Relaxed structures: Ti2VSi3

One point defect at a time was put into Ti2VSi3: Si vacancy (site 2 of 3); Si-on-Ti antisite (site 1 of 2). The perfect cell has 36 atoms. Its lattice was held, and the atoms relaxed.

Ti2VSi3 (Amm2), relaxed in r2SCAN:
{"group": "Amm2", "cell": {"a": 3.563, "b": 3.741, "c": 12.47}, "sites": [["Si", "2a", 0, 0, 0.4225], ["Si", "2a", 0, 0, 0.74], ["Si", "2b", 0.5, 0, 0.5876], ["Ti", "2a", 0, 0, 0.084], ["Ti", "2b", 0.5, 0, 0.9081], ["V", "2b", 0.5, 0, 0.2578]]}

A neutral Si vacancy (site 2 of 3) in Ti2VSi3 (Amm2), 36-atom cell, relaxed in r2SCAN:
35
Lattice="7.126 -3.7412 0 0 -5.6118 -6.2352 0 5.6118 -6.2352" pbc="T T T"
Si 3.585 -1.901 -11.479
Ti 5.391 -3.819 -11.336
Ti 1.761 -0.084 -11.332
V 5.344 -1.903 -9.474
Si 7.114 -3.814 -9.27
Si 3.563 -3.741 -9.252
V 1.89 -1.847 -9.349
Si 3.627 0.022 -9.224
Ti 3.547 -5.621 -7.26
Si 1.786 -3.741 -7.307
Si 5.34 -3.741 -7.307
Ti 0 -1.871 -7.274
Ti 3.579 -1.861 -7.26
Ti 7.113 -1.868 -7.349
Si 1.777 0.011 -7.332
Si 5.359 0.011 -7.291
Ti 3.563 1.871 -7.266
Si 1.767 3.73 -7.291
Si 0.013 -3.792 -5.296
Si 3.563 -3.741 -5.252
Si 7.113 -3.69 -5.296
Si 3.541 0.031 -5.244
Ti 5.366 -5.621 -5.098
Ti 1.76 -1.861 -5.098
Ti 5.365 -1.787 -5.097
Ti 1.735 1.949 -5.101
V 1.77 -3.8 -3.231
V 5.356 -3.683 -3.231
V 1.782 0.032 -3.239
V 5.236 -0.024 -3.114
Si 0 -1.871 -3.014
Si 3.499 -1.892 -2.989
Si 0.012 1.944 -3.035
Si 5.349 -1.882 -1.097
Ti 0.013 -0.002 -1.114

A neutral Si-on-Ti antisite (site 1 of 2) in Ti2VSi3 (Amm2), 36-atom cell, relaxed in r2SCAN:
36
Lattice="7.126 -3.7412 0 0 -5.6118 -6.2352 0 5.6118 -6.2352" pbc="T T T"
Si 3.514 -1.82 -11.45
Ti 5.279 -3.729 -11.334
V 5.344 -1.871 -9.468
V 1.761 -1.673 -9.506
V 1.802 1.673 -9.506
Si 3.56 -3.72 -9.238
Si 7.073 -3.716 -9.136
Si 3.616 -0.025 -9.136
Si 1.783 -3.722 -7.505
Si 5.363 -3.758 -7.31
Si 1.781 0 -7.329
Si 5.326 0.017 -7.31
Ti 3.524 -5.613 -7.223
Ti 0.027 -1.912 -7.247
Ti 3.552 -1.915 -7.237
Ti 0.011 1.915 -7.237
Ti 3.536 1.912 -7.247
Si 7.116 -3.732 -5.272
Si 3.573 -0.009 -5.272
Si 1.781 -5.612 -5.204
Si 0.049 -3.792 -5.215
Si 3.528 -3.787 -5.22
Si 0.035 3.787 -5.22
Ti 5.41 -5.624 -5.099
Ti 5.344 -1.871 -5.068
Ti 1.78 -1.836 -5.058
Ti 1.783 1.836 -5.058
V 5.279 -3.782 -3.252
V 5.41 0.041 -3.252
V 1.781 0 -3.21
Si 0.003 -1.892 -3.003
Si 3.576 -1.873 -3.006
Si 7.113 -1.868 -3.006
Si 1.78 -1.89 -1.27
Si 5.344 -1.871 -1.138
Ti 0.039 0.001 -0.988
